Relaxed structures: In4Sc4Cd4O15N

A second N atom was put on O sites at different distances from the first, in N-doped InScCdO4. All runs used one cell of 28 atoms, in which the atoms and the lattice relaxed.

In4Sc4Cd4O15N (R3m), spin-polarized, relaxed in PBEsol:
{"group": "R3m", "cell": {"a": 6.943, "c": 27.6}, "sites": [["Cd", "3a", 0, 0, 0.7774], ["Cd", "9b", 0.0018, 0.5009, 0.7761], ["In", "3a", 0, 0, 0.9945], ["In", "9b", 0.0007, 0.5003, 0.9943], ["N", "3a", 0, 0, 0.8822], ["O", "3a", 0, 0, 0.1402], ["O", "3a", 0, 0, 0.2926], ["O", "3a", 0, 0, 0.6982], ["O", "9b", 0.0004, 0.5002, 0.6979], ["O", "9b", 0.0019, 0.501, 0.14], ["O", "9b", 0.0025, 0.5013, 0.8839], ["O", "9b", 0.1671, 0.3342, 0.6254], ["Sc", "3a", 0, 0, 0.2158], ["Sc", "9b", 0.0073, 0.5037, 0.2154]]}

In2Sc2Cd2O7N (Cm), close pair, relaxed in PBEsol:
{"group": "Cm", "cell": {"a": 11.85, "b": 6.94, "c": 10.246, "beta": 116.05}, "sites": [["Cd", "2a", 0.2082, 0, 0.6876], ["Cd", "2a", 0.2269, 0.5, 0.6711], ["Cd", "4b", 0.4516, 0.2283, 0.6588], ["In", "2a", 0.0004, 0, 0.0059], ["In", "2a", 0.0046, 0.5, 0.0208], ["In", "4b", 0.2545, 0.2553, 0.0182], ["N", "2a", 0.1776, 0, 0.4106], ["N", "2a", 0.302, 0, 0.5431], ["O", "2a", 0.1208, 0.5, 0.3501], ["O", "2a", 0.2046, 0, 0.1172], ["O", "2a", 0.2073, 0.5, 0.1225], ["O", "2a", 0.2945, 0.5, 0.9047], ["O", "2a", 0.2994, 0, 0.9186], ["O", "2a", 0.3585, 0.5, 0.5754], ["O", "4b", 0.0418, 0.2551, 0.8973], ["O", "4b", 0.0991, 0.2596, 0.584], ["O", "4b", 0.3779, 0.262, 0.3401], ["O", "4b", 0.4672, 0.261, 0.13], ["Sc", "2a", 0.2926, 0.5, 0.3532], ["Sc", "2a", 0.3084, 0, 0.3351], ["Sc", "4b", 0.0551, 0.243, 0.3638]]}

In2Sc2Cd2O7N (Pm), middle pair, spin-polarized, relaxed in PBEsol:
{"group": "Pm", "cell": {"a": 6.054, "b": 3.499, "c": 9.347, "beta": 102.47}, "sites": [["Cd", "1a", 0.2206, 0, 0.6663], ["Cd", "1b", 0.7258, 0.5, 0.6708], ["In", "1a", 0.0049, 0, 0.016], ["In", "1b", 0.5062, 0.5, 0.0166], ["N", "1a", 0.115, 0, 0.3538], ["O", "1a", 0.3015, 0, 0.9056], ["O", "1a", 0.7079, 0, 0.1214], ["O", "1a", 0.8585, 0, 0.5819], ["O", "1b", 0.207, 0.5, 0.1228], ["O", "1b", 0.3632, 0.5, 0.5826], ["O", "1b", 0.6183, 0.5, 0.348], ["O", "1b", 0.8029, 0.5, 0.9071], ["Sc", "1a", 0.7765, 0, 0.3528], ["Sc", "1b", 0.2918, 0.5, 0.3541]]}

In2Sc2Cd2O7N (R3m), far pair, spin-polarized, relaxed in PBEsol:
{"group": "R3m", "cell": {"a": 6.928, "c": 27.775}, "sites": [["Cd", "3a", 0, 0, 0.2213], ["Cd", "9b", 0.1704, 0.3408, 0.558], ["In", "3a", 0, 0, 0.0058], ["In", "9b", 0.0008, 0.5004, 0.0054], ["N", "3a", 0, 0, 0.1191], ["N", "3a", 0, 0, 0.8599], ["O", "3a", 0, 0, 0.3008], ["O", "3a", 0, 0, 0.7064], ["O", "9b", 0.0001, 0.5001, 0.7081], ["O", "9b", 0.0003, 0.5001, 0.3026], ["O", "9b", 0.1677, 0.3353, 0.4489], ["O", "9b", 0.1703, 0.3406, 0.1942], ["Sc", "3a", 0, 0, 0.7814], ["Sc", "9b", 0.17, 0.34, 0.118]]}
